Computed properties of Ba2Cu3O5 (Immm)

The starting structure is a calculated one from the Open Quantum Materials Database.

VASP relaxed the cell in r2SCAN, with PBE PAW potentials (O, Cu, Ba_sv_GW), a 520 eV cutoff, Gaussian smearing of 0.1 eV. A copy was also relaxed with PBEsol (VASP) and the machine-learned potential SevenNet-0.

Computing times, on virtual CPUs of a shared Intel Xeon server
Method | k-points | One run
r2SCAN (VASP) | 8×8×8 | 2.6 min on 12 CPUs
PBEsol (VASP) | 8×8×8 | 80 s on 6 CPUs
OFR2 (VASP) | 8×8×8 | 3 min on 6 CPUs
SevenNet-0 | n/a | under 1 s on 1 CPU
One run is the wall time to compute the 10-atom cell from scratch, at fixed geometry with those k-points, plus any analysis of its bands, orbitals and charges, which differs between methods.

The density of states is a broadened average over interpolated bands, and can be 20% or more from the value at the Fermi level itself.

data_Ba2Cu3O5
_symmetry_space_group_name_H-M 'Immm'
_symmetry_Int_Tables_number 71
_cell_length_a 3.779
_cell_length_b 3.981
_cell_length_c 18.344
_cell_angle_alpha 90
_cell_angle_beta 90
_cell_angle_gamma 90
loop_
_atom_site_label
_atom_site_fract_x
_atom_site_fract_y
_atom_site_fract_z
O1 0 0.5 0
O2 0 0 0.1036
O3 0 0.5 0.2457
Cu1 0 0 0
Cu2 0 0 0.2216
Ba1 0 0 0.3904

At 0 K, SevenNet-0 finds no imaginary vibration in a supercell of 40 atoms.

Property | r2SCAN | PBEsol | SevenNet-0
Formation energy (eV/atom) | −1.621 | −1.499 | n/a
Volume per atom (Å³) | 13.80 | 13.48 | 14.21
Bulk modulus (GPa) | n/a | n/a | 102
Density of states at E_F (states/eV per atom) | 0.29 | 0.33 | n/a

It has no band gap in r2SCAN, and the states at the Fermi level are mainly Cu d and O p. The hybrid HSE06 in the program VASP has no result, as it failed a test of convergence. PBEsol+DMFT in the program w2dynamics has no result, as it moved more charge than its fixed density allows.